Relaxed structures: YCoAl2

In YCoAl2, every Co atom was replaced by Mn, Fe, Ru or Ir. Each began in the structure of YCoAl2, and the atoms and the lattice relaxed within its symmetry.

YCoAl2 (Cmcm), relaxed in HSE12s (our DFT code):
{"group": "Cmcm", "cell": {"a": 3.967, "b": 10.081, "c": 6.967}, "sites": [["Al", "8f", 0, 0.3342, 0.556], ["Co", "4c", 0, 0.215, 0.25], ["Y", "4c", 0, 0.0548, 0.75]]}

YCoAl2 (Cmcm), relaxed in LDA (SIESTA):
{"group": "Cmcm", "cell": {"a": 3.982, "b": 9.669, "c": 6.906}, "sites": [["Al", "8f", 0, 0.3411, 0.5554], ["Co", "4c", 0, 0.2148, 0.25], ["Y", "4c", 0, 0.0606, 0.75]]}

YMnAl2 (Cmcm), spin-polarized, relaxed in PBEsol (our DFT code):
{"group": "Cmcm", "cell": {"a": 4.215, "b": 10.204, "c": 6.796}, "sites": [["Al", "8f", 0, 0.3591, 0.5562], ["Mn", "4c", 0, 0.2101, 0.25], ["Y", "4c", 0, 0.0708, 0.75]]}

YMnAl2 (Cmcm), spin-polarized, relaxed in HSE06 (our DFT code):
{"group": "Cmcm", "cell": {"a": 4.46, "b": 10.66, "c": 6.719}, "sites": [["Al", "8f", 0, 0.3734, 0.5567], ["Mn", "4c", 0, 0.2063, 0.25], ["Y", "4c", 0, 0.0774, 0.75]]}

YMnAl2 (Cmcm), spin-polarized, relaxed in HSE12s (our DFT code):
{"group": "Cmcm", "cell": {"a": 4.499, "b": 10.812, "c": 6.754}, "sites": [["Al", "8f", 0, 0.3786, 0.5577], ["Mn", "4c", 0, 0.2076, 0.25], ["Y", "4c", 0, 0.0773, 0.75]]}

YFeAl2 (Cmcm), spin-polarized, relaxed in PBEsol (our DFT code):
{"group": "Cmcm", "cell": {"a": 3.985, "b": 9.963, "c": 7.012}, "sites": [["Al", "8f", 0, 0.3423, 0.5566], ["Fe", "4c", 0, 0.2145, 0.25], ["Y", "4c", 0, 0.062, 0.75]]}

YFeAl2 (Cmcm), spin-polarized, relaxed in HSE06 (our DFT code):
{"group": "Cmcm", "cell": {"a": 4.115, "b": 10.404, "c": 7.033}, "sites": [["Al", "8f", 0, 0.3553, 0.5575], ["Fe", "4c", 0, 0.2102, 0.25], ["Y", "4c", 0, 0.0705, 0.75]]}

YRuAl2 (Cmcm), relaxed in PBEsol (our DFT code):
{"group": "Cmcm", "cell": {"a": 4.053, "b": 10.02, "c": 7.254}, "sites": [["Al", "8f", 0, 0.3463, 0.5544], ["Ru", "4c", 0, 0.2141, 0.25], ["Y", "4c", 0, 0.0658, 0.75]]}

YRuAl2 (Cmcm), relaxed in HSE06 (our DFT code):
{"group": "Cmcm", "cell": {"a": 4.137, "b": 10.133, "c": 7.179}, "sites": [["Al", "8f", 0, 0.3407, 0.5572], ["Ru", "4c", 0, 0.2125, 0.25], ["Y", "4c", 0, 0.0634, 0.75]]}

YRuAl2 (Cmcm), relaxed in HSE12s (our DFT code):
{"group": "Cmcm", "cell": {"a": 4.131, "b": 10.121, "c": 7.171}, "sites": [["Al", "8f", 0, 0.3399, 0.5574], ["Ru", "4c", 0, 0.2126, 0.25], ["Y", "4c", 0, 0.0625, 0.75]]}

YIrAl2 (Cmcm), relaxed in PBEsol (our DFT code):
{"group": "Cmcm", "cell": {"a": 4.158, "b": 10.052, "c": 7.112}, "sites": [["Al", "8f", 0, 0.3464, 0.5553], ["Ir", "4c", 0, 0.2149, 0.25], ["Y", "4c", 0, 0.0669, 0.75]]}

YIrAl2 (Cmcm), relaxed in TM (VASP):
{"group": "Cmcm", "cell": {"a": 4.165, "b": 10.111, "c": 7.06}, "sites": [["Al", "8f", 0, 0.347, 0.5557], ["Ir", "4c", 0, 0.2142, 0.25], ["Y", "4c", 0, 0.0677, 0.75]]}

YIrAl2 (Cmcm), relaxed in HSE06 (our DFT code):
{"group": "Cmcm", "cell": {"a": 4.141, "b": 10.3, "c": 7.13}, "sites": [["Al", "8f", 0, 0.3407, 0.5551], ["Ir", "4c", 0, 0.215, 0.25], ["Y", "4c", 0, 0.0638, 0.75]]}

YIrAl2 (Cmcm), relaxed in HSE12s (our DFT code):
{"group": "Cmcm", "cell": {"a": 4.136, "b": 10.296, "c": 7.12}, "sites": [["Al", "8f", 0, 0.3401, 0.5553], ["Ir", "4c", 0, 0.2151, 0.25], ["Y", "4c", 0, 0.0633, 0.75]]}

YIrAl2 (Cmcm), relaxed in LDA (SIESTA):
{"group": "Cmcm", "cell": {"a": 4.155, "b": 9.909, "c": 7.033}, "sites": [["Al", "8f", 0, 0.3494, 0.5547], ["Ir", "4c", 0, 0.2129, 0.25], ["Y", "4c", 0, 0.0693, 0.75]]}

YRuAl2 (Cmcm), held on the lattice of YCoAl2, relaxed in r2SCAN (our DFT code):
{"group": "Cmcm", "cell": {"a": 4.01, "b": 10.101, "c": 6.965}, "sites": [["Al", "8f", 0, 0.3493, 0.5552], ["Ru", "4c", 0, 0.2113, 0.25], ["Y", "4c", 0, 0.067, 0.75]]}

YRuAl2 (Cmcm), held on the lattice of YCoAl2, relaxed in PBEsol (our DFT code):
{"group": "Cmcm", "cell": {"a": 4.005, "b": 9.835, "c": 6.975}, "sites": [["Al", "8f", 0, 0.3529, 0.5541], ["Ru", "4c", 0, 0.211, 0.25], ["Y", "4c", 0, 0.069, 0.75]]}

YRuAl2 (Cmcm), held on the lattice of YCoAl2, relaxed in HSE06 (our DFT code):
{"group": "Cmcm", "cell": {"a": 3.978, "b": 10.124, "c": 6.96}, "sites": [["Al", "8f", 0, 0.3483, 0.5555], ["Ru", "4c", 0, 0.2116, 0.25], ["Y", "4c", 0, 0.0668, 0.75]]}

YRuAl2 (Cmcm), held on the lattice of YCoAl2, relaxed in HSE12s (our DFT code):
{"group": "Cmcm", "cell": {"a": 3.968, "b": 10.081, "c": 6.967}, "sites": [["Al", "8f", 0, 0.3476, 0.5557], ["Ru", "4c", 0, 0.2117, 0.25], ["Y", "4c", 0, 0.0662, 0.75]]}
